Relaxed structures: IrN2

A uniaxial stress strained IrN2 along [100]. Positive strain is tensile. The atoms and the rest of the lattice relaxed, so that the only stress is the imposed one.

IrN2 (P21/c), relaxed in GAM (VASP):
{"group": "P2_1/c", "cell": {"a": 4.877, "b": 4.943, "c": 4.912, "beta": 107.71}, "sites": [["Ir", "4e", 0.2315, 0.5014, 0.7204], ["N", "4e", 0.1871, 0.5933, 0.2981], ["N", "4e", 0.3221, 0.0827, 0.6622]]}

IrN2 (P21/c), relaxed in B3LYP+SOC (our DFT code):
{"group": "P2_1/c", "cell": {"a": 4.869, "b": 4.936, "c": 4.907, "beta": 107.48}, "sites": [["Ir", "4e", 0.2323, 0.5004, 0.7201], ["N", "4e", 0.1851, 0.5959, 0.2997], ["N", "4e", 0.3247, 0.0852, 0.6585]]}

IrN2 (P21/c), -1.5% uniaxial strain along [100], relaxed in HSE06 (our DFT code):
{"group": "P2_1/c", "cell": {"a": 4.729, "b": 4.881, "c": 4.846, "beta": 107.51}, "sites": [["Ir", "4e", 0.2328, 0.5005, 0.719], ["N", "4e", 0.1854, 0.5972, 0.2999], ["N", "4e", 0.3233, 0.0871, 0.6559]]}

IrN2 (P21/c), -1.5% uniaxial strain along [100], relaxed in PBEsol (our DFT code):
{"group": "P2_1/c", "cell": {"a": 4.748, "b": 4.884, "c": 4.864, "beta": 107.67}, "sites": [["Ir", "4e", 0.2337, 0.5003, 0.7199], ["N", "4e", 0.1857, 0.5989, 0.2999], ["N", "4e", 0.3237, 0.0877, 0.6562]]}

IrN2 (P21/c), -1.5% uniaxial strain along [100], relaxed in r2SCAN (our DFT code):
{"group": "P2_1/c", "cell": {"a": 4.764, "b": 4.909, "c": 4.881, "beta": 107.55}, "sites": [["Ir", "4e", 0.2332, 0.5006, 0.7195], ["N", "4e", 0.1856, 0.5982, 0.2999], ["N", "4e", 0.3236, 0.0873, 0.6562]]}

IrN2 (P21/c), -1.5% uniaxial strain along [100], relaxed in GAM (VASP):
{"group": "P2_1/c", "cell": {"a": 4.803, "b": 4.953, "c": 4.915, "beta": 107.32}, "sites": [["Ir", "4e", 0.2318, 0.5016, 0.7196], ["N", "4e", 0.1871, 0.5939, 0.298], ["N", "4e", 0.3219, 0.083, 0.6605]]}

IrN2 (P21/c), -1.5% uniaxial strain along [100], relaxed in B3LYP+SOC (our DFT code):
{"group": "P2_1/c", "cell": {"a": 4.796, "b": 4.946, "c": 4.91, "beta": 107.09}, "sites": [["Ir", "4e", 0.2328, 0.5006, 0.7195], ["N", "4e", 0.1856, 0.5964, 0.2998], ["N", "4e", 0.3237, 0.0857, 0.6566]]}

IrN2 (P21/c), -0.75% uniaxial strain along [100], relaxed in HSE06 (our DFT code):
{"group": "P2_1/c", "cell": {"a": 4.765, "b": 4.876, "c": 4.844, "beta": 107.75}, "sites": [["Ir", "4e", 0.2325, 0.5004, 0.7194], ["N", "4e", 0.185, 0.5969, 0.2999], ["N", "4e", 0.3239, 0.0868, 0.6571]]}

IrN2 (P21/c), -0.75% uniaxial strain along [100], relaxed in PBEsol (our DFT code):
{"group": "P2_1/c", "cell": {"a": 4.784, "b": 4.879, "c": 4.862, "beta": 107.93}, "sites": [["Ir", "4e", 0.2335, 0.5002, 0.7203], ["N", "4e", 0.1853, 0.5986, 0.2999], ["N", "4e", 0.3244, 0.0875, 0.6574]]}

IrN2 (P21/c), -0.75% uniaxial strain along [100], relaxed in r2SCAN (our DFT code):
{"group": "P2_1/c", "cell": {"a": 4.801, "b": 4.904, "c": 4.879, "beta": 107.79}, "sites": [["Ir", "4e", 0.233, 0.5005, 0.7199], ["N", "4e", 0.1853, 0.598, 0.2999], ["N", "4e", 0.3243, 0.0871, 0.6574]]}

IrN2 (P21/c), -0.75% uniaxial strain along [100], relaxed in GAM (VASP):
{"group": "P2_1/c", "cell": {"a": 4.84, "b": 4.948, "c": 4.913, "beta": 107.52}, "sites": [["Ir", "4e", 0.2316, 0.5015, 0.72], ["N", "4e", 0.1871, 0.5936, 0.298], ["N", "4e", 0.3221, 0.0828, 0.6614]]}

IrN2 (P21/c), -0.75% uniaxial strain along [100], relaxed in B3LYP+SOC (our DFT code):
{"group": "P2_1/c", "cell": {"a": 4.833, "b": 4.941, "c": 4.908, "beta": 107.31}, "sites": [["Ir", "4e", 0.2326, 0.5005, 0.7198], ["N", "4e", 0.1854, 0.5961, 0.2998], ["N", "4e", 0.3243, 0.0854, 0.6577]]}

IrN2 (P21/c), +0.75% uniaxial strain along [100], relaxed in HSE06 (our DFT code):
{"group": "P2_1/c", "cell": {"a": 4.837, "b": 4.867, "c": 4.841, "beta": 108.19}, "sites": [["Ir", "4e", 0.232, 0.5002, 0.7202], ["N", "4e", 0.1844, 0.5964, 0.2998], ["N", "4e", 0.3251, 0.0863, 0.6593]]}

IrN2 (P21/c), +0.75% uniaxial strain along [100], relaxed in PBEsol (our DFT code):
{"group": "P2_1/c", "cell": {"a": 4.857, "b": 4.869, "c": 4.858, "beta": 108.42}, "sites": [["Ir", "4e", 0.2331, 0.5001, 0.7211], ["N", "4e", 0.1848, 0.5981, 0.2999], ["N", "4e", 0.3255, 0.087, 0.6597]]}

IrN2 (P21/c), +0.75% uniaxial strain along [100], relaxed in r2SCAN (our DFT code):
{"group": "P2_1/c", "cell": {"a": 4.873, "b": 4.894, "c": 4.875, "beta": 108.25}, "sites": [["Ir", "4e", 0.2325, 0.5003, 0.7206], ["N", "4e", 0.1848, 0.5975, 0.2998], ["N", "4e", 0.3254, 0.0867, 0.6596]]}

IrN2 (P21/c), +0.75% uniaxial strain along [100], relaxed in GAM (VASP):
{"group": "P2_1/c", "cell": {"a": 4.913, "b": 4.94, "c": 4.911, "beta": 107.9}, "sites": [["Ir", "4e", 0.2313, 0.5014, 0.7208], ["N", "4e", 0.1872, 0.5931, 0.2981], ["N", "4e", 0.3219, 0.0825, 0.6631]]}

IrN2 (P21/c), +0.75% uniaxial strain along [100], relaxed in B3LYP+SOC (our DFT code):
{"group": "P2_1/c", "cell": {"a": 4.906, "b": 4.932, "c": 4.905, "beta": 107.71}, "sites": [["Ir", "4e", 0.2321, 0.5003, 0.7205], ["N", "4e", 0.185, 0.5956, 0.2998], ["N", "4e", 0.3251, 0.085, 0.6596]]}

IrN2 (P21/c), +1.5% uniaxial strain along [100], relaxed in HSE06 (our DFT code):
{"group": "P2_1/c", "cell": {"a": 4.873, "b": 4.863, "c": 4.839, "beta": 108.4}, "sites": [["Ir", "4e", 0.2317, 0.5001, 0.7205], ["N", "4e", 0.1841, 0.5961, 0.2998], ["N", "4e", 0.3255, 0.0861, 0.6603]]}

IrN2 (P21/c), +1.5% uniaxial strain along [100], relaxed in PBEsol (our DFT code):
{"group": "P2_1/c", "cell": {"a": 4.893, "b": 4.864, "c": 4.856, "beta": 108.66}, "sites": [["Ir", "4e", 0.2329, 0.5, 0.7215], ["N", "4e", 0.1847, 0.5979, 0.3], ["N", "4e", 0.326, 0.0868, 0.6608]]}

IrN2 (P21/c), +1.5% uniaxial strain along [100], relaxed in r2SCAN (our DFT code):
{"group": "P2_1/c", "cell": {"a": 4.91, "b": 4.889, "c": 4.873, "beta": 108.46}, "sites": [["Ir", "4e", 0.2324, 0.5003, 0.721], ["N", "4e", 0.1847, 0.5972, 0.2998], ["N", "4e", 0.3258, 0.0865, 0.6606]]}

IrN2 (P21/c), +1.5% uniaxial strain along [100], relaxed in GAM (VASP):
{"group": "P2_1/c", "cell": {"a": 4.95, "b": 4.935, "c": 4.91, "beta": 108.08}, "sites": [["Ir", "4e", 0.2311, 0.5013, 0.7211], ["N", "4e", 0.1873, 0.5928, 0.2982], ["N", "4e", 0.3216, 0.0824, 0.6638]]}

IrN2 (P21/c), +1.5% uniaxial strain along [100], relaxed in B3LYP+SOC (our DFT code):
{"group": "P2_1/c", "cell": {"a": 4.942, "b": 4.927, "c": 4.903, "beta": 107.9}, "sites": [["Ir", "4e", 0.2319, 0.5002, 0.7207], ["N", "4e", 0.1848, 0.5954, 0.2998], ["N", "4e", 0.3254, 0.0848, 0.6604]]}

IrN2 (P21/c), +1.5% uniaxial strain along [100], relaxed in LDA (SIESTA):
{"group": "P2_1/c", "cell": {"a": 4.87, "b": 4.83, "c": 4.832, "beta": 108.74}, "sites": [["Ir", "4e", 0.2336, 0.0004, 0.2221], ["N", "4e", 0.1838, 0.5996, 0.3009], ["N", "4e", 0.3269, 0.0884, 0.6603]]}

IrN2 (P21/c), +1.5% uniaxial strain along [100], other dimensions held, relaxed in HSE06 (our DFT code):
{"group": "P2_1/c", "cell": {"a": 4.873, "b": 4.872, "c": 4.85, "beta": 108.23}, "sites": [["Ir", "4e", 0.2317, 0.5002, 0.7203], ["N", "4e", 0.1841, 0.596, 0.2998], ["N", "4e", 0.3254, 0.086, 0.6598]]}

IrN2 (P21/c), +1.5% uniaxial strain along [100], other dimensions held, relaxed in PBEsol (our DFT code):
{"group": "P2_1/c", "cell": {"a": 4.893, "b": 4.874, "c": 4.867, "beta": 108.44}, "sites": [["Ir", "4e", 0.2328, 0.5001, 0.7212], ["N", "4e", 0.1847, 0.5979, 0.3], ["N", "4e", 0.3259, 0.0867, 0.6603]]}

IrN2 (P21/c), +1.5% uniaxial strain along [100], other dimensions held, relaxed in r2SCAN (our DFT code):
{"group": "P2_1/c", "cell": {"a": 4.91, "b": 4.899, "c": 4.884, "beta": 108.28}, "sites": [["Ir", "4e", 0.2323, 0.5003, 0.7207], ["N", "4e", 0.1847, 0.5972, 0.2999], ["N", "4e", 0.3256, 0.0863, 0.6602]]}

IrN2 (P21/c), +1.5% uniaxial strain along [100], other dimensions held, relaxed in GAM (VASP):
{"group": "P2_1/c", "cell": {"a": 4.95, "b": 4.944, "c": 4.919, "beta": 107.97}, "sites": [["Ir", "4e", 0.2311, 0.5014, 0.721], ["N", "4e", 0.1874, 0.5927, 0.298], ["N", "4e", 0.3216, 0.0823, 0.6637]]}

IrN2 (P21/c), +1.5% uniaxial strain along [100], other dimensions held, relaxed in B3LYP+SOC (our DFT code):
{"group": "P2_1/c", "cell": {"a": 4.942, "b": 4.936, "c": 4.913, "beta": 107.77}, "sites": [["Ir", "4e", 0.2319, 0.5003, 0.7206], ["N", "4e", 0.1848, 0.5953, 0.2998], ["N", "4e", 0.3252, 0.0847, 0.6601]]}
